Relaxed structures: MgZnO2

One point defect at a time was put into strained MgZnO2: O vacancy (next to 1 Mg and 3 Zn); Zn vacancy; Li interstitial. The perfect cell has 36 atoms. Its lattice was held, and the atoms relaxed.

MgZnO2 (P3m1), under +1.5% of biaxial strain in the (0001) plane, relaxed in LDA (VASP):
{"group": "P3m1", "cell": {"a": 3.28, "c": 4.966}, "sites": [["Mg", "1a", 0, 0, 0.4887], ["O", "1a", 0, 0, 0.8869], ["O", "1c", "2/3", "1/3", 0.3905], ["Zn", "1c", "2/3", "1/3", 0.9945]]}

A neutral O vacancy (next to 1 Mg and 3 Zn) in MgZnO2 (P3m1), under +1.5% of biaxial strain in the (0001) plane, 36-atom cell, relaxed in LDA (VASP):
{"group": "R3m", "cell": {"a": 9.84, "c": 14.899}, "sites": [["Mg", "3a", 0, 0, 0.1507], ["Mg", "3a", 0, 0, 0.5001], ["Mg", "3a", 0, 0, 0.8312], ["Mg", "18c", 0.0015, 0.3345, 0.1631], ["O", "3a", 0, 0, 0.632], ["O", "3a", 0, 0, 0.9654], ["O", "9b", 0.1099, 0.2198, 0.463], ["O", "9b", 0.1104, 0.5552, 0.7958], ["O", "9b", 0.1105, 0.5552, 0.4653], ["O", "18c", 0.0026, 0.3394, 0.9631], ["Zn", "9b", 0.0985, 0.197, 0.33], ["Zn", "9b", 0.1062, 0.5531, 0.6627], ["Zn", "9b", 0.1102, 0.5551, 0.333]]}

A neutral Zn vacancy in MgZnO2 (P3m1), under +1.5% of biaxial strain in the (0001) plane, 36-atom cell, spin-polarized, relaxed in LDA (VASP):
{"group": "R3m", "cell": {"a": 9.84, "c": 14.899}, "sites": [["Mg", "9b", 0.2197, 0.1099, 0.6119], ["Mg", "9b", 0.2199, 0.11, 0.2682], ["Mg", "9b", 0.2201, 0.4403, 0.606], ["O", "3a", 0, 0, 0.2285], ["O", "3a", 0, 0, 0.5734], ["O", "3a", 0, 0, 0.9462], ["O", "9b", 0.2109, 0.4218, 0.4082], ["O", "9b", 0.2178, 0.4356, 0.7421], ["O", "9b", 0.2203, 0.1101, 0.403], ["O", "18c", 0.003, 0.3343, 0.2412], ["Zn", "3a", 0, 0, 0.0913], ["Zn", "3a", 0, 0, 0.4425], ["Zn", "18c", 0.0032, 0.3357, 0.1097]]}

A neutral Li interstitial in MgZnO2 (P3m1), under +1.5% of biaxial strain in the (0001) plane, 36-atom cell, relaxed in LDA (VASP):
{"group": "R3m", "cell": {"a": 9.84, "c": 14.899}, "sites": [["Li", "3a", 0, 0, 0.6151], ["Mg", "9b", 0.1034, 0.5517, 0.3831], ["Mg", "9b", 0.1062, 0.5531, 0.0416], ["Mg", "9b", 0.1099, 0.2197, 0.0415], ["O", "9b", 0.107, 0.214, 0.1742], ["O", "9b", 0.1092, 0.2184, 0.5084], ["O", "9b", 0.111, 0.2221, 0.8465], ["O", "9b", 0.2095, 0.1048, 0.6725], ["O", "9b", 0.2219, 0.4438, 0.0128], ["O", "9b", 0.2222, 0.1111, 0.0109], ["Zn", "9b", 0.2154, 0.4308, 0.2022], ["Zn", "9b", 0.2205, 0.4411, 0.5464], ["Zn", "9b", 0.2221, 0.4443, 0.8807]]}
